Relaxed structures: Ga4NAs2Sb

In Ga4NAs2Sb, every Ga atom was replaced by Al or In. Each began in the structure of Ga4NAs2Sb, and the atoms and the lattice relaxed within its symmetry.

Ga4NAs2Sb (I-4), relaxed in HSE06 (our DFT code):
{"group": "I-4", "cell": {"a": 5.517, "c": 10.838}, "sites": [["As", "2a", 0, 0, 0], ["As", "2d", 0, 0.5, 0.75], ["Ga", "8g", 0.1985, 0.7205, 0.1421], ["N", "2c", 0, 0.5, 0.25], ["Sb", "2b", 0, 0, 0.5]]}

Ga4NAs2Sb (I-4), relaxed in HSEsol+SOC (our DFT code):
{"group": "I-4", "cell": {"a": 5.467, "c": 10.744}, "sites": [["As", "2a", 0, 0, 0], ["As", "2d", 0, 0.5, 0.75], ["Ga", "8g", 0.1984, 0.7207, 0.1423], ["N", "2c", 0, 0.5, 0.25], ["Sb", "2b", 0, 0, 0.5]]}

Ga4NAs2Sb (I-4), relaxed in LDA (CP2K):
{"group": "I-4", "cell": {"a": 5.469, "c": 10.733}, "sites": [["As", "2a", 0, 0, 0], ["As", "2d", 0, 0.5, 0.75], ["Ga", "8g", 0.1992, 0.721, 0.1419], ["N", "2c", 0, 0.5, 0.25], ["Sb", "2b", 0, 0, 0.5]]}

Al4NAs2Sb (I-4), relaxed in BEEF-vdW (VASP):
{"group": "I-4", "cell": {"a": 5.542, "c": 10.869}, "sites": [["Al", "8g", 0.1934, 0.7183, 0.145], ["As", "2a", 0, 0, 0], ["As", "2d", 0, 0.5, 0.75], ["N", "2c", 0, 0.5, 0.25], ["Sb", "2b", 0, 0, 0.5]]}

Al4NAs2Sb (I-4), relaxed in HSE06 (our DFT code):
{"group": "I-4", "cell": {"a": 5.477, "c": 10.736}, "sites": [["Al", "8g", 0.1937, 0.7184, 0.1451], ["As", "2a", 0, 0, 0], ["As", "2d", 0, 0.5, 0.75], ["N", "2c", 0, 0.5, 0.25], ["Sb", "2b", 0, 0, 0.5]]}

Al4NAs2Sb (I-4), relaxed in HSEsol+SOC (our DFT code):
{"group": "I-4", "cell": {"a": 5.449, "c": 10.667}, "sites": [["Al", "8g", 0.1936, 0.7186, 0.1452], ["As", "2a", 0, 0, 0], ["As", "2d", 0, 0.5, 0.75], ["N", "2c", 0, 0.5, 0.25], ["Sb", "2b", 0, 0, 0.5]]}

Al4NAs2Sb (I-4), relaxed in LDA (CP2K):
{"group": "I-4", "cell": {"a": 5.435, "c": 10.628}, "sites": [["Al", "8g", 0.1939, 0.7184, 0.1448], ["As", "2a", 0, 0, 0], ["As", "2d", 0, 0.5, 0.75], ["N", "2c", 0, 0.5, 0.25], ["Sb", "2b", 0, 0, 0.5]]}

In4NAs2Sb (I-4), relaxed in BEEF-vdW (VASP):
{"group": "I-4", "cell": {"a": 6.07, "c": 11.971}, "sites": [["As", "2a", 0, 0, 0], ["As", "2d", 0, 0.5, 0.75], ["In", "8g", 0.2043, 0.7254, 0.1413], ["N", "2c", 0, 0.5, 0.25], ["Sb", "2b", 0, 0, 0.5]]}

In4NAs2Sb (I-4), relaxed in HSEsol+SOC (our DFT code):
{"group": "I-4", "cell": {"a": 5.886, "c": 11.608}, "sites": [["As", "2a", 0, 0, 0], ["As", "2d", 0, 0.5, 0.75], ["In", "8g", 0.204, 0.7256, 0.1416], ["N", "2c", 0, 0.5, 0.25], ["Sb", "2b", 0, 0, 0.5]]}

In4NAs2Sb (I-4), relaxed in HSE06 (VASP):
{"group": "I-4", "cell": {"a": 5.941, "c": 11.732}, "sites": [["As", "2a", 0, 0, 0], ["As", "2d", 0, 0.5, 0.75], ["In", "8g", 0.2044, 0.7258, 0.1415], ["N", "2c", 0, 0.5, 0.25], ["Sb", "2b", 0, 0, 0.5]]}

In4NAs2Sb (I-4), relaxed in LDA (CP2K):
{"group": "I-4", "cell": {"a": 5.893, "c": 11.608}, "sites": [["As", "2a", 0, 0, 0], ["As", "2d", 0, 0.5, 0.75], ["In", "8g", 0.2047, 0.7259, 0.1413], ["N", "2c", 0, 0.5, 0.25], ["Sb", "2b", 0, 0, 0.5]]}

Al4NAs2Sb (I-4), held on the lattice of Ga4NAs2Sb, relaxed in BEEF-vdW (VASP):
{"group": "I-4", "cell": {"a": 5.622, "c": 11.052}, "sites": [["Al", "8g", 0.1933, 0.7173, 0.1446], ["As", "2a", 0, 0, 0], ["As", "2d", 0, 0.5, 0.75], ["N", "2c", 0, 0.5, 0.25], ["Sb", "2b", 0, 0, 0.5]]}

Al4NAs2Sb (I-4), held on the lattice of Ga4NAs2Sb, relaxed in HSE06 (our DFT code):
{"group": "I-4", "cell": {"a": 5.517, "c": 10.838}, "sites": [["Al", "8g", 0.1936, 0.7179, 0.1448], ["As", "2a", 0, 0, 0], ["As", "2d", 0, 0.5, 0.75], ["N", "2c", 0, 0.5, 0.25], ["Sb", "2b", 0, 0, 0.5]]}

Al4NAs2Sb (I-4), held on the lattice of Ga4NAs2Sb, relaxed in HSEsol+SOC (our DFT code):
{"group": "I-4", "cell": {"a": 5.467, "c": 10.744}, "sites": [["Al", "8g", 0.1936, 0.7183, 0.145], ["As", "2a", 0, 0, 0], ["As", "2d", 0, 0.5, 0.75], ["N", "2c", 0, 0.5, 0.25], ["Sb", "2b", 0, 0, 0.5]]}

Al4NAs2Sb (I-4), held on the lattice of Ga4NAs2Sb, relaxed in LDA (CP2K):
{"group": "I-4", "cell": {"a": 5.469, "c": 10.733}, "sites": [["Al", "8g", 0.1938, 0.718, 0.1445], ["As", "2a", 0, 0, 0], ["As", "2d", 0, 0.5, 0.75], ["N", "2c", 0, 0.5, 0.25], ["Sb", "2b", 0, 0, 0.5]]}
